Relaxed structures: Al4Sb3P

In Al4Sb3P, one Sb atom in 24 was replaced by Si or Te. All runs used one cell of 64 atoms, in which the atoms and the lattice relaxed.

Al4Sb3P (P-43m), relaxed in r2SCAN+D4:
{"group": "P-43m", "cell": {"a": 5.977}, "sites": [["Al", "4e", 0.2355, 0.2355, 0.7645], ["P", "1a", 0, 0, 0], ["Sb", "3c", 0, 0.5, 0.5]]}

Si substituting for Sb in Al4Sb3P (P-43m), 1 in 24, relaxed in r2SCAN:
{"group": "P-42m", "cell": {"a": 11.964, "c": 11.969}, "sites": [["Al", "4n", 0.1324, 0.1324, 0.382], ["Al", "4n", 0.1335, 0.1335, 0.8832], ["Al", "4n", 0.3677, 0.3677, 0.3814], ["Al", "4n", 0.3769, 0.3769, 0.8921], ["Al", "8o", 0.1333, 0.368, 0.6187], ["Al", "8o", 0.1335, 0.368, 0.1178], ["P", "4n", 0.2501, 0.2501, 0.5], ["P", "4n", 0.252, 0.252, 0.9997], ["Sb", "1a", 0, 0, 0], ["Sb", "1b", 0.5, 0.5, 0.5], ["Sb", "1c", 0, 0, 0.5], ["Sb", "2e", 0, 0.5, 0], ["Sb", "2f", 0, 0.5, 0.5], ["Sb", "8o", 0.0002, 0.2503, 0.7504], ["Sb", "8o", 0.2525, 0.4988, 0.752], ["Si", "1d", 0.5, 0.5, 0]]}

Si substituting for Sb in Al4Sb3P (P-43m), 1 in 24, relaxed in PBEsol:
{"group": "P-42m", "cell": {"a": 11.928, "c": 11.932}, "sites": [["Al", "4n", 0.1325, 0.1325, 0.382], ["Al", "4n", 0.1336, 0.1336, 0.8833], ["Al", "4n", 0.3676, 0.3676, 0.3814], ["Al", "4n", 0.3769, 0.3769, 0.8925], ["Al", "8o", 0.1334, 0.368, 0.6186], ["Al", "8o", 0.1337, 0.3679, 0.1177], ["P", "4n", 0.2501, 0.2501, 0.4999], ["P", "4n", 0.2521, 0.2521, 0.9995], ["Sb", "1a", 0, 0, 0], ["Sb", "1b", 0.5, 0.5, 0.5], ["Sb", "1c", 0, 0, 0.5], ["Sb", "2e", 0, 0.5, 0], ["Sb", "2f", 0, 0.5, 0.5], ["Sb", "8o", 0.0002, 0.2503, 0.7505], ["Sb", "8o", 0.2527, 0.4986, 0.7521], ["Si", "1d", 0.5, 0.5, 0]]}

Te substituting for Sb in Al4Sb3P (P-43m), 1 in 24, relaxed in r2SCAN:
{"group": "P-42m", "cell": {"a": 12.006, "c": 11.986}, "sites": [["Al", "4n", 0.1319, 0.1319, 0.8818], ["Al", "4n", 0.1323, 0.1323, 0.3827], ["Al", "4n", 0.3631, 0.3631, 0.8785], ["Al", "4n", 0.3677, 0.3677, 0.3831], ["Al", "8o", 0.1313, 0.3674, 0.1175], ["Al", "8o", 0.1323, 0.3673, 0.6177], ["P", "4n", 0.2497, 0.2497, 0.0008], ["P", "4n", 0.2501, 0.2501, 0.5002], ["Sb", "1a", 0, 0, 0], ["Sb", "1b", 0.5, 0.5, 0.5], ["Sb", "1c", 0, 0, 0.5], ["Sb", "2e", 0, 0.5, 0], ["Sb", "2f", 0, 0.5, 0.5], ["Sb", "8o", 0.0001, 0.2498, 0.2503], ["Sb", "8o", 0.2498, 0.4988, 0.2497], ["Te", "1d", 0.5, 0.5, 0]]}

Te substituting for Sb in Al4Sb3P (P-43m), 1 in 24, relaxed in PBEsol:
{"group": "P-42m", "cell": {"a": 11.97, "c": 11.95}, "sites": [["Al", "4n", 0.1321, 0.1321, 0.8819], ["Al", "4n", 0.1324, 0.1324, 0.3829], ["Al", "4n", 0.3632, 0.3632, 0.8786], ["Al", "4n", 0.3676, 0.3676, 0.3833], ["Al", "8o", 0.1313, 0.3672, 0.1174], ["Al", "8o", 0.1325, 0.3672, 0.6177], ["P", "4n", 0.2496, 0.2496, 0.0008], ["P", "4n", 0.2501, 0.2501, 0.5002], ["Sb", "1a", 0, 0, 0], ["Sb", "1b", 0.5, 0.5, 0.5], ["Sb", "1c", 0, 0, 0.5], ["Sb", "2e", 0, 0.5, 0], ["Sb", "2f", 0, 0.5, 0.5], ["Sb", "8o", 0, 0.2497, 0.2503], ["Sb", "8o", 0.2497, 0.4987, 0.2497], ["Te", "1d", 0.5, 0.5, 0]]}

Te substituting for Sb in Al4Sb3P (P-43m), 1 in 24, relaxed in r2SCAN+D4:
{"group": "P-42m", "cell": {"a": 11.965, "c": 11.941}, "sites": [["Al", "4n", 0.132, 0.132, 0.8818], ["Al", "4n", 0.1323, 0.1323, 0.3828], ["Al", "4n", 0.3632, 0.3632, 0.8786], ["Al", "4n", 0.3677, 0.3677, 0.3831], ["Al", "8o", 0.1313, 0.3673, 0.1175], ["Al", "8o", 0.1324, 0.3673, 0.6177], ["P", "4n", 0.2497, 0.2497, 0.0008], ["P", "4n", 0.2501, 0.2501, 0.5002], ["Sb", "1a", 0, 0, 0], ["Sb", "1b", 0.5, 0.5, 0.5], ["Sb", "1c", 0, 0, 0.5], ["Sb", "2e", 0, 0.5, 0], ["Sb", "2f", 0, 0.5, 0.5], ["Sb", "8o", 0, 0.2498, 0.2503], ["Sb", "8o", 0.2498, 0.4988, 0.2497], ["Te", "1d", 0.5, 0.5, 0]]}
